Relaxed structures: MgScCuZn

One point defect at a time was put into MgScCuZn: Zn-on-Sc antisite; Mg-on-Cu antisite; Zn-on-Cu antisite. The perfect cell has 32 atoms. Its lattice was held, and the atoms relaxed.

A neutral Zn-on-Sc antisite in MgScCuZn (F-43m), 32-atom cell, relaxed in r2SCAN:
{"group": "F-43m", "cell": {"a": 12.874}, "sites": [["Cu", "16e", 0.1207, 0.1207, 0.1207], ["Cu", "16e", 0.1242, 0.1242, 0.6242], ["Mg", "4c", 0.25, 0.25, 0.25], ["Mg", "4d", 0.25, 0.25, 0.75], ["Mg", "24f", 0, 0, 0.2509], ["Sc", "4b", 0, 0, 0.5], ["Sc", "24g", 0.0012, 0.25, 0.75], ["Zn", "4a", 0, 0, 0], ["Zn", "16e", 0.1189, 0.1189, 0.8811], ["Zn", "16e", 0.1247, 0.1247, 0.3753]]}

A neutral Zn-on-Sc antisite in MgScCuZn (F-43m), 32-atom cell, relaxed in PBEsol:
{"group": "F-43m", "cell": {"a": 12.788}, "sites": [["Cu", "16e", 0.1214, 0.1214, 0.1214], ["Cu", "16e", 0.1243, 0.1243, 0.6243], ["Mg", "4c", 0.25, 0.25, 0.25], ["Mg", "4d", 0.25, 0.25, 0.75], ["Mg", "24f", 0, 0, 0.251], ["Sc", "4b", 0, 0, 0.5], ["Sc", "24g", 0.0012, 0.25, 0.75], ["Zn", "4a", 0, 0, 0], ["Zn", "16e", 0.1193, 0.1193, 0.8807], ["Zn", "16e", 0.1248, 0.1248, 0.3752]]}

A neutral Mg-on-Cu antisite in MgScCuZn (F-43m), 32-atom cell, relaxed in r2SCAN:
{"group": "F-43m", "cell": {"a": 12.874}, "sites": [["Cu", "4c", 0.25, 0.25, 0.25], ["Cu", "24f", 0, 0, 0.2491], ["Mg", "4d", 0.25, 0.25, 0.75], ["Mg", "16e", 0.1212, 0.1212, 0.8788], ["Mg", "16e", 0.1264, 0.1264, 0.3736], ["Sc", "16e", 0.1196, 0.1196, 0.6196], ["Sc", "16e", 0.1258, 0.1258, 0.1258], ["Zn", "4a", 0, 0, 0], ["Zn", "4b", 0, 0, 0.5], ["Zn", "24g", 0.0041, 0.25, 0.75]]}

A neutral Mg-on-Cu antisite in MgScCuZn (F-43m), 32-atom cell, relaxed in PBEsol:
{"group": "F-43m", "cell": {"a": 12.788}, "sites": [["Cu", "4c", 0.25, 0.25, 0.25], ["Cu", "24f", 0, 0, 0.2493], ["Mg", "4d", 0.25, 0.25, 0.75], ["Mg", "16e", 0.1211, 0.1211, 0.8789], ["Mg", "16e", 0.1263, 0.1263, 0.3737], ["Sc", "16e", 0.1198, 0.1198, 0.6198], ["Sc", "16e", 0.1257, 0.1257, 0.1257], ["Zn", "4a", 0, 0, 0], ["Zn", "4b", 0, 0, 0.5], ["Zn", "24g", 0.0038, 0.25, 0.75]]}

A neutral Zn-on-Cu antisite in MgScCuZn (F-43m), 32-atom cell, relaxed in r2SCAN:
{"group": "F-43m", "cell": {"a": 12.874}, "sites": [["Cu", "4c", 0.25, 0.25, 0.25], ["Cu", "24f", 0, 0, 0.2499], ["Mg", "16e", 0.1238, 0.1238, 0.8762], ["Mg", "16e", 0.1252, 0.1252, 0.3748], ["Sc", "16e", 0.1236, 0.1236, 0.6236], ["Sc", "16e", 0.1251, 0.1251, 0.1251], ["Zn", "4a", 0, 0, 0], ["Zn", "4b", 0, 0, 0.5], ["Zn", "4d", 0.25, 0.25, 0.75], ["Zn", "24g", 0.0001, 0.25, 0.25]]}

A neutral Zn-on-Cu antisite in MgScCuZn (F-43m), 32-atom cell, relaxed in PBEsol:
{"group": "F-43m", "cell": {"a": 12.788}, "sites": [["Cu", "4c", 0.25, 0.25, 0.25], ["Cu", "24f", 0, 0, 0.2499], ["Mg", "16e", 0.1237, 0.1237, 0.8763], ["Mg", "16e", 0.1252, 0.1252, 0.3748], ["Sc", "16e", 0.1237, 0.1237, 0.6237], ["Sc", "16e", 0.1251, 0.1251, 0.1251], ["Zn", "4a", 0, 0, 0], ["Zn", "4b", 0, 0, 0.5], ["Zn", "4d", 0.25, 0.25, 0.75], ["Zn", "24g", 0, 0.25, 0.25]]}
